Relaxed structures: TaNbW4Mo2

One point defect at a time was put into TaNbW4Mo2: Ta vacancy; W vacancy (site 1 of 3); B interstitial. The perfect cell has 32 atoms. Its lattice was held, and the atoms relaxed.

A neutral Ta vacancy in TaNbW4Mo2 (P-4m2), 32-atom cell, relaxed in r2SCAN:
{"group": "I-4m2", "cell": {"a": 9.023, "c": 12.765}, "sites": [["Mo", "8i", 0, 0.2451, 0.8774], ["Mo", "8i", 0, 0.2512, 0.3742], ["Nb", "8h", 0.2498, 0.2502, 0.25], ["Ta", "2b", 0, 0, 0.5], ["Ta", "4f", 0, 0.5, 0.0001], ["W", "2c", 0, 0.5, 0.25], ["W", "2d", 0, 0.5, 0.75], ["W", "4e", 0, 0, 0.2488], ["W", "8g", 0.2488, 0.2488, 0], ["W", "8i", 0, 0.2454, 0.1228], ["W", "8i", 0, 0.2509, 0.6257]]}

A neutral Ta vacancy in TaNbW4Mo2 (P-4m2), 32-atom cell, relaxed in PBEsol:
{"group": "I-4m2", "cell": {"a": 8.972, "c": 12.695}, "sites": [["Mo", "8i", 0, 0.2453, 0.8772], ["Mo", "8i", 0, 0.2509, 0.3743], ["Nb", "8h", 0.2498, 0.2502, 0.25], ["Ta", "2b", 0, 0, 0.5], ["Ta", "4f", 0, 0.5, 0.0002], ["W", "2c", 0, 0.5, 0.25], ["W", "2d", 0, 0.5, 0.75], ["W", "4e", 0, 0, 0.2488], ["W", "8g", 0.2488, 0.2488, 0], ["W", "8i", 0, 0.2457, 0.123], ["W", "8i", 0, 0.2506, 0.6256]]}

A neutral W vacancy (site 1 of 3) in TaNbW4Mo2 (P-4m2), 32-atom cell, relaxed in r2SCAN:
{"group": "I-4m2", "cell": {"a": 9.023, "c": 12.765}, "sites": [["Mo", "8i", 0, 0.2481, 0.1241], ["Mo", "8i", 0, 0.2503, 0.6254], ["Nb", "2c", 0, 0.5, 0.25], ["Nb", "2d", 0, 0.5, 0.75], ["Nb", "4e", 0, 0, 0.2492], ["Ta", "8g", 0.2495, 0.2495, 0], ["W", "2b", 0, 0, 0.5], ["W", "4f", 0, 0.5, 0.5001], ["W", "8h", 0.2499, 0.2501, 0.75], ["W", "8i", 0, 0.2495, 0.8752], ["W", "8i", 0, 0.2503, 0.3746]]}

A neutral W vacancy (site 1 of 3) in TaNbW4Mo2 (P-4m2), 32-atom cell, relaxed in PBEsol:
{"group": "I-4m2", "cell": {"a": 8.972, "c": 12.695}, "sites": [["Mo", "8i", 0, 0.2482, 0.1242], ["Mo", "8i", 0, 0.2502, 0.6253], ["Nb", "2c", 0, 0.5, 0.25], ["Nb", "2d", 0, 0.5, 0.75], ["Nb", "4e", 0, 0, 0.2491], ["Ta", "8g", 0.2493, 0.2493, 0], ["W", "2b", 0, 0, 0.5], ["W", "4f", 0, 0.5, 0.5002], ["W", "8h", 0.2498, 0.2502, 0.75], ["W", "8i", 0, 0.2495, 0.8751], ["W", "8i", 0, 0.2501, 0.3747]]}

A neutral B interstitial in TaNbW4Mo2 (P-4m2), 32-atom cell, relaxed in r2SCAN:
33
Lattice="0 9.023 0 -9.023 0 0 4.5115 4.5115 6.3827" pbc="T T T"
Ta -9.006 0.027 0.005
Ta -4.494 0.035 0
W -6.776 2.273 0.002
W -2.213 2.273 0.002
Ta -9.006 4.518 0.005
Ta -4.494 4.51 0
W -6.763 6.784 0
W -2.226 6.784 0
W -4.494 6.784 1.543
W -4.494 2.273 1.586
Mo -6.759 4.519 1.604
Mo -2.23 4.519 1.604
W 0.017 6.784 1.6
Mo -6.759 9.05 1.604
Mo -2.23 9.05 1.604
W 0.017 2.273 1.946
W -4.494 4.487 3.142
Nb -6.791 6.784 3.145
Nb -2.198 6.784 3.145
W -4.494 9.082 3.142
W 0.017 4.571 3.246
W 0.017 8.997 3.246
Nb -6.707 11.296 3.24
Nb -2.282 11.296 3.24
Mo -4.494 6.784 4.414
W -2.25 4.54 4.784
W 2.284 4.54 4.784
Mo 0.017 6.784 4.796
W -2.25 9.028 4.784
W 2.284 9.028 4.784
Mo -4.494 11.296 4.783
Mo 0.017 11.296 4.837
B -4.494 6.784 6.36

A neutral B interstitial in TaNbW4Mo2 (P-4m2), 32-atom cell, relaxed in PBEsol:
33
Lattice="0 8.9719 0 -8.9719 0 0 4.486 4.486 6.3475" pbc="T T T"
Ta -8.955 0.027 0.005
Ta -4.469 0.036 0
W -6.739 2.26 0.003
W -2.199 2.26 0.002
Ta -8.955 4.493 0.005
Ta -4.469 4.484 0
W -6.727 6.746 0
W -2.211 6.746 0
W -4.469 6.746 1.533
W -4.469 2.26 1.578
Mo -6.721 4.493 1.596
Mo -2.217 4.493 1.596
W 0.017 6.746 1.592
Mo -6.721 8.998 1.596
Mo -2.217 8.998 1.596
W 0.017 2.26 1.942
W -4.469 4.46 3.124
Nb -6.753 6.746 3.128
Nb -2.185 6.746 3.128
W -4.469 9.032 3.124
W 0.017 4.547 3.228
W 0.017 8.945 3.228
Nb -6.667 11.232 3.222
Nb -2.271 11.232 3.222
Mo -4.469 6.746 4.383
W -2.237 4.514 4.756
W 2.271 4.514 4.756
Mo 0.017 6.746 4.769
W -2.237 8.977 4.756
W 2.271 8.977 4.756
Mo -4.469 11.232 4.756
Mo 0.017 11.232 4.813
B -4.469 6.746 6.324
